Relaxed structures: CsRbK2Cl4

In CsRbK2Cl4, every Cl atom was replaced by Br or I. Each began in the structure of CsRbK2Cl4, and the atoms and the lattice relaxed within its symmetry.

CsRbK2Cl4 (P2/m), relaxed in BEEF-vdW (VASP):
{"group": "P2/m", "cell": {"a": 8.183, "b": 4.718, "c": 8.232, "beta": 109.31}, "sites": [["Cl", "2m", 0.2507, 0, 0.733], ["Cl", "2n", 0.2639, 0.5, 0.2725], ["Cs", "1a", 0, 0, 0], ["K", "1f", 0, 0.5, 0.5], ["K", "1g", 0.5, 0, 0.5], ["Rb", "1e", 0.5, 0.5, 0]]}

CsRbK2Cl4 (P2/m), relaxed in WC (SIESTA):
{"group": "P2/m", "cell": {"a": 7.925, "b": 4.574, "c": 7.929, "beta": 109.49}, "sites": [["Cl", "2m", 0.2654, 0, 0.7491], ["Cl", "2n", 0.2705, 0.5, 0.263], ["Cs", "1a", 0, 0, 0], ["K", "1e", 0.5, 0.5, 0], ["K", "1g", 0.5, 0, 0.5], ["Rb", "1f", 0, 0.5, 0.5]]}

CsRbK2Br4 (P2/m), relaxed in PBEsol (our DFT code):
{"group": "P2/m", "cell": {"a": 8.305, "b": 4.789, "c": 8.342, "beta": 109.34}, "sites": [["Br", "2m", 0.251, 0, 0.7341], ["Br", "2n", 0.2635, 0.5, 0.2713], ["Cs", "1a", 0, 0, 0], ["K", "1f", 0, 0.5, 0.5], ["K", "1g", 0.5, 0, 0.5], ["Rb", "1e", 0.5, 0.5, 0]]}

CsRbK2Br4 (P2/m), relaxed in HSE06 (our DFT code):
{"group": "P2/m", "cell": {"a": 8.464, "b": 4.881, "c": 8.5, "beta": 109.35}, "sites": [["Br", "2m", 0.251, 0, 0.7343], ["Br", "2n", 0.2634, 0.5, 0.2711], ["Cs", "1a", 0, 0, 0], ["K", "1f", 0, 0.5, 0.5], ["K", "1g", 0.5, 0, 0.5], ["Rb", "1e", 0.5, 0.5, 0]]}

CsRbK2I4 (P2/m), relaxed in PBEsol (our DFT code):
{"group": "P2/m", "cell": {"a": 8.856, "b": 5.108, "c": 8.89, "beta": 109.36}, "sites": [["Cs", "1a", 0, 0, 0], ["I", "2m", 0.2509, 0, 0.7347], ["I", "2n", 0.2628, 0.5, 0.2704], ["K", "1f", 0, 0.5, 0.5], ["K", "1g", 0.5, 0, 0.5], ["Rb", "1e", 0.5, 0.5, 0]]}

CsRbK2I4 (P2/m), relaxed in BEEF-vdW (VASP):
{"group": "P2/m", "cell": {"a": 9.169, "b": 5.288, "c": 9.219, "beta": 109.32}, "sites": [["Cs", "1a", 0, 0, 0], ["I", "2m", 0.2506, 0, 0.7344], ["I", "2n", 0.2627, 0.5, 0.2704], ["K", "1f", 0, 0.5, 0.5], ["K", "1g", 0.5, 0, 0.5], ["Rb", "1e", 0.5, 0.5, 0]]}

CsRbK2I4 (P2/m), relaxed in WC (SIESTA):
{"group": "P2/m", "cell": {"a": 8.791, "b": 5.079, "c": 8.796, "beta": 109.48}, "sites": [["Cs", "1a", 0, 0, 0], ["I", "2m", 0.266, 0, 0.7493], ["I", "2n", 0.271, 0.5, 0.263], ["K", "1e", 0.5, 0.5, 0], ["K", "1g", 0.5, 0, 0.5], ["Rb", "1f", 0, 0.5, 0.5]]}

CsRbK2Br4 (P2/m), held on the lattice of CsRbK2Cl4, relaxed in r2SCAN (our DFT code):
{"group": "P2/m", "cell": {"a": 8.008, "b": 4.613, "c": 8.076, "beta": 109.23}, "sites": [["Br", "2m", 0.2511, 0, 0.7305], ["Br", "2n", 0.2663, 0.5, 0.276], ["Cs", "1a", 0, 0, 0], ["K", "1f", 0, 0.5, 0.5], ["K", "1g", 0.5, 0, 0.5], ["Rb", "1e", 0.5, 0.5, 0]]}

CsRbK2Br4 (P2/m), held on the lattice of CsRbK2Cl4, relaxed in PBEsol (our DFT code):
{"group": "P2/m", "cell": {"a": 7.933, "b": 4.573, "c": 7.975, "beta": 109.32}, "sites": [["Br", "2m", 0.2509, 0, 0.7314], ["Br", "2n", 0.2654, 0.5, 0.2746], ["Cs", "1a", 0, 0, 0], ["K", "1f", 0, 0.5, 0.5], ["K", "1g", 0.5, 0, 0.5], ["Rb", "1e", 0.5, 0.5, 0]]}

CsRbK2Br4 (P2/m), held on the lattice of CsRbK2Cl4, relaxed in HSE06 (our DFT code):
{"group": "P2/m", "cell": {"a": 8.075, "b": 4.656, "c": 8.115, "beta": 109.34}, "sites": [["Br", "2m", 0.251, 0, 0.7319], ["Br", "2n", 0.2651, 0.5, 0.2741], ["Cs", "1a", 0, 0, 0], ["K", "1f", 0, 0.5, 0.5], ["K", "1g", 0.5, 0, 0.5], ["Rb", "1e", 0.5, 0.5, 0]]}
